Crystal record: Ti5Rh4Co (P4/mmm)

The starting structure is a calculated one from the Alexandria database (agm003638735).

The geometry is from PBEsol (VASP, 450 eV cutoff) under symmetry constraints. Single-point runs followed with rMS-RPBEl (VASP). Values from the machine-learned potential PET-OMat-S follow a separate relaxation.

Computing times, on virtual CPUs of a shared Intel Xeon server
Method | k-points | One run
PBEsol (VASP) | 10×10×2 | 10 min on 8 CPUs
rMS-RPBEl (VASP) | 10×10×2 | 28 min on 12 CPUs
PET-OMat-S | n/a | under 1 s on 1 CPU
One run is the wall time to compute the 10-atom cell from scratch, at fixed geometry with those k-points, plus any analysis of its bands, orbitals and charges, which differs between methods.

rMS-RPBEl is a regularised meta-GGA “made simple”, meant for molecules on metals. The density of states is a broadened average over interpolated bands, and can be 20% or more from the value at the Fermi level itself. The spins were started parallel, and another order may lie lower.

The crystal is tetragonal (P4/mmm). Its primitive cell in POSCAR format:
Ti5Rh4Co
1.0
2.921 0 0
0 2.921 0
0 0 16.4633
Ti Co Rh
5 1 4
Direct
0 0 0
0 0 0.2057
0 0 0.7943
0 0 0.4101
0 0 0.5899
0.5 0.5 0.5
0.5 0.5 0.1022
0.5 0.5 0.8978
0.5 0.5 0.3093
0.5 0.5 0.6907

Property | Method and value
Formation energy (eV/atom) | PBEsol gives −0.679, PET-OMat-S gives −0.673
Spin moment per atom (μB) | PBEsol gives 0.02, rMS-RPBEl gives 0.08
Volume per atom (Å³) | PBEsol gives 14.05, PET-OMat-S gives 14.62
Bulk modulus (GPa) | PET-OMat-S gives 178
Density of states at E_F (states/eV per atom) | PBEsol gives 1.16, rMS-RPBEl gives 0.97

It has no band gap in PBEsol. With 14×14×3 k-points in place of 10×10×2, PBEsol gives a spin moment per atom of 0.05 μB. The hybrid HSE06 in the program VASP has no result, as it failed a test of convergence.

At 0 K, PET-OMat-S finds it unstable, with imaginary vibration in a supercell of 40 atoms (down to 65i cm⁻¹).